Relaxed structures: In7PAs3Sb3

Biaxial strain was applied to In7PAs3Sb3 in the (001) plane. Positive strain is tensile. Indices refer to the conventional cell of the ordered crystal (Imm2). On the tetragonal axes of the simpler crystal in which P and As aren't told apart, (001) is of the type {001}. The atoms and the rest of the lattice relaxed, so that the only stress is the imposed one.

In7PAs3Sb3 (Imm2), -1% biaxial strain in the (001) plane, relaxed in PBE (VASP):
{"group": "Imm2", "cell": {"a": 4.451, "b": 4.451, "c": 44.797}, "sites": [["As", "2a", 0, 0, 0.4267], ["As", "2a", 0, 0, 0.5726], ["As", "2a", 0, 0, 0.7182], ["In", "2b", 0, 0.5, 0.0385], ["In", "2b", 0, 0.5, 0.1843], ["In", "2b", 0, 0.5, 0.3151], ["In", "2b", 0, 0.5, 0.4608], ["In", "2b", 0, 0.5, 0.6067], ["In", "2b", 0, 0.5, 0.7521], ["In", "2b", 0, 0.5, 0.8926], ["P", "2a", 0, 0, 0.2835], ["Sb", "2a", 0, 0, 0.1455], ["Sb", "2a", 0, 0, 0.8539], ["Sb", "2a", 0, 0, 0.9996]]}

In7PAs3Sb3 (Imm2), -2% biaxial strain in the (001) plane, relaxed in PBE (VASP):
{"group": "Imm2", "cell": {"a": 4.406, "b": 4.406, "c": 45.254}, "sites": [["As", "2a", 0, 0, 0.4268], ["As", "2a", 0, 0, 0.5725], ["As", "2a", 0, 0, 0.7182], ["In", "2b", 0, 0.5, 0.0384], ["In", "2b", 0, 0.5, 0.1842], ["In", "2b", 0, 0.5, 0.3152], ["In", "2b", 0, 0.5, 0.4608], ["In", "2b", 0, 0.5, 0.6066], ["In", "2b", 0, 0.5, 0.752], ["In", "2b", 0, 0.5, 0.8927], ["P", "2a", 0, 0, 0.2836], ["Sb", "2a", 0, 0, 0.1454], ["Sb", "2a", 0, 0, 0.8539], ["Sb", "2a", 0, 0, 0.9996]]}

In7PAs3Sb3 (Imm2), -3% biaxial strain in the (001) plane, relaxed in PBE (VASP):
{"group": "Imm2", "cell": {"a": 4.361, "b": 4.361, "c": 45.705}, "sites": [["As", "2a", 0, 0, 0.4268], ["As", "2a", 0, 0, 0.5725], ["As", "2a", 0, 0, 0.7181], ["In", "2b", 0, 0.5, 0.0384], ["In", "2b", 0, 0.5, 0.1841], ["In", "2b", 0, 0.5, 0.3153], ["In", "2b", 0, 0.5, 0.4609], ["In", "2b", 0, 0.5, 0.6066], ["In", "2b", 0, 0.5, 0.752], ["In", "2b", 0, 0.5, 0.8927], ["P", "2a", 0, 0, 0.2836], ["Sb", "2a", 0, 0, 0.1454], ["Sb", "2a", 0, 0, 0.854], ["Sb", "2a", 0, 0, 0.9996]]}

In7PAs3Sb3 (Imm2), -3% biaxial strain in the (001) plane, other dimensions held, relaxed in PBE (VASP):
{"group": "Imm2", "cell": {"a": 4.361, "b": 4.361, "c": 44.317}, "sites": [["As", "2a", 0, 0, 0.4267], ["As", "2a", 0, 0, 0.5726], ["As", "2a", 0, 0, 0.7182], ["In", "2b", 0, 0.5, 0.0385], ["In", "2b", 0, 0.5, 0.1843], ["In", "2b", 0, 0.5, 0.315], ["In", "2b", 0, 0.5, 0.4608], ["In", "2b", 0, 0.5, 0.6066], ["In", "2b", 0, 0.5, 0.7521], ["In", "2b", 0, 0.5, 0.8927], ["P", "2a", 0, 0, 0.2835], ["Sb", "2a", 0, 0, 0.1455], ["Sb", "2a", 0, 0, 0.8539], ["Sb", "2a", 0, 0, 0.9996]]}
